Crystal record: CaCdBr2 (R-3m)

CaCdBr2 was derived from CaHgBr2 (C2/m) by replacing Hg by Cd.

How was it computed?
Our DFT code relaxed the cell in r2SCAN, with our DFT code's soft PAW datasets, plane waves to 500 eV, Gaussian smearing of 0.02 eV. That geometry also served for G0W0@HSE06 (VASP).

Computing times, on virtual CPUs of a shared AMD EPYC server
Method | k-points | One run
r2SCAN (our DFT code) | 7×7×7 | 28 s on 1 CPU
r2SCAN+rVV10+SOC (our DFT code) | 7×7×7 | 40 s on 1 CPU
HSE06 (VASP) | 4×4×4 | not given
HISS (our DFT code) | 4×4×4 | 35 s on 1 CPU
G0W0@HSE06 (VASP) | 3×3×3 | not given
evGW0@r2SCAN (VASP) | 3×3×3 | not given
RPA@r2SCAN (VASP) | n/a | not given
G0W0+BSE (VASP) | 9×9×9 | not given
One run is the wall time to compute the 4-atom cell from scratch, at fixed geometry with those k-points, plus any analysis of its bands, orbitals and charges, which differs between methods. The time of a method with +BSE in its name includes its semilocal bands and screening, but not the run whose gap it borrows. The RPA's time for a cell covers about twenty starts of its program, on the primitive cell and several k-meshes, which count as one run.

A machine-learned potential finds that this structure, once disturbed, distorts and gains at least 14 meV per atom. The G0W0@HSE06 k-mesh misses a band edge, which was reached by a step of 0.15 eV along the r2SCAN bands. The formation energy's elemental references include the Br2 molecule.

Where are the atoms?
The crystal is trigonal (R-3m). Its primitive cell in POSCAR format:
CaCdBr2
1.0
3.6256 -2.0933 -0.0245
3.6256 2.0933 -0.0245
-2.3499 0 9.9825
Ca Br Cd
1 2 1
Direct
0 0 0
0.2802 0.2802 0.8404
0.7198 0.7198 0.1596
0.5 0.5 0.5

What is known of its stability?
At 0 K, r2SCAN finds a vibration that is very soft or unstable, though local-orbital LDA in the program CP2K finds no imaginary vibration at the zone centre. The RPA's numerical error is about 5 meV per atom in a crystal with a clear gap and 15 in one without, or at times three times that, so it doesn't resolve smaller differences. In RPA@r2SCAN (VASP), at the r2SCAN geometry, this crystal's formation energy from the elements is −1.623 eV/atom.

What does the calculation predict?
Property | r2SCAN | G0W0@HSE06
Band gap (eV) | 1.96 | 3.59
Formation energy (eV/atom) | −1.610 | n/a
Volume per atom (Å³) | 37.82 | n/a

In r2SCAN the gap is indirect; the valence edge is mainly Cd s; the conduction edge is mainly Cd p. The self-consistent evGW0@r2SCAN in the program VASP gives a band gap of 3.77 eV. The machine-learned potential PET-OMat-S disagrees on the volume per atom, giving 47.12 Å³. Local-orbital LDA in the program CP2K disagrees on the volume per atom, giving 32.19 Å³. N12 in the program VASP has no result, as its relaxation didn't settle in 14 steps. Excitons were added by the Bethe-Salpeter equation (G0W0+BSE, in VASP), on r2SCAN bands moved rigidly to the gap of G0W0@HSE06. In tests, such excitons' binding energies lay 10 to 90% above those of published calculations. The ions are held still. In a polar crystal their screening weakens the real binding, at times severalfold if it is well under 1 eV. The equation's k-mesh and limited bands can put its refractive index 5% off, or 10% near the absorption edge. Too narrow a borrowed gap puts the excitons too low by as much, and an index too high. In G0W0+BSE, the lowest direct exciton's binding energy is 0.64 eV, the lowest bright exciton's energy is 3.33 eV and the mean refractive index at 589 nm is 2.16. The binding energy counts from the smallest direct gap, and that exciton is bright.